Relaxed structures: GdNbO4

Biaxial strain was applied to GdNbO4 in the (001) plane. Positive strain is tensile. Indices refer to the conventional cell of the ordered crystal (I41/a). The atoms and the rest of the lattice relaxed, so that the only stress is the imposed one.

GdNbO4 (I41/a), spin-polarized, relaxed in PBEsol (VASP):
{"group": "I4_1/a", "origin": 2, "cell": {"a": 5.22, "c": 11.022}, "sites": [["Gd", "4b", 0, 0.25, 0.625], ["Nb", "4a", 0, 0.25, 0.125], ["O", "16f", 0.1764, 0.4974, 0.2151]]}

GdNbO4 (I41/a), -1.2% biaxial strain in the (001) plane, spin-polarized, relaxed in PBEsol (VASP):
{"group": "I4_1/a", "origin": 2, "cell": {"a": 5.158, "c": 11.119}, "sites": [["Gd", "4b", 0, 0.25, 0.625], ["Nb", "4a", 0, 0.25, 0.125], ["O", "16f", 0.1784, 0.4979, 0.2152]]}

GdNbO4 (I41/a), +1.2% biaxial strain in the (001) plane, spin-polarized, relaxed in PBEsol (VASP):
{"group": "I4_1/a", "origin": 2, "cell": {"a": 5.283, "c": 10.93}, "sites": [["Gd", "4b", 0, 0.25, 0.625], ["Nb", "4a", 0, 0.25, 0.125], ["O", "16f", 0.1738, 0.497, 0.2152]]}

GdNbO4 (I41/a), +2.4% biaxial strain in the (001) plane, spin-polarized, relaxed in PBEsol (VASP):
{"group": "I4_1/a", "origin": 2, "cell": {"a": 5.346, "c": 10.847}, "sites": [["Gd", "4b", 0, 0.25, 0.625], ["Nb", "4a", 0, 0.25, 0.125], ["O", "16f", 0.1704, 0.4968, 0.2153]]}

GdNbO4 (I41/a), +2.4% biaxial strain in the (001) plane, other dimensions held, spin-polarized, relaxed in PBEsol (VASP):
{"group": "I4_1/a", "origin": 2, "cell": {"a": 5.346, "c": 11.022}, "sites": [["Gd", "4b", 0, 0.25, 0.625], ["Nb", "4a", 0, 0.25, 0.125], ["O", "16f", 0.1681, 0.4984, 0.214]]}
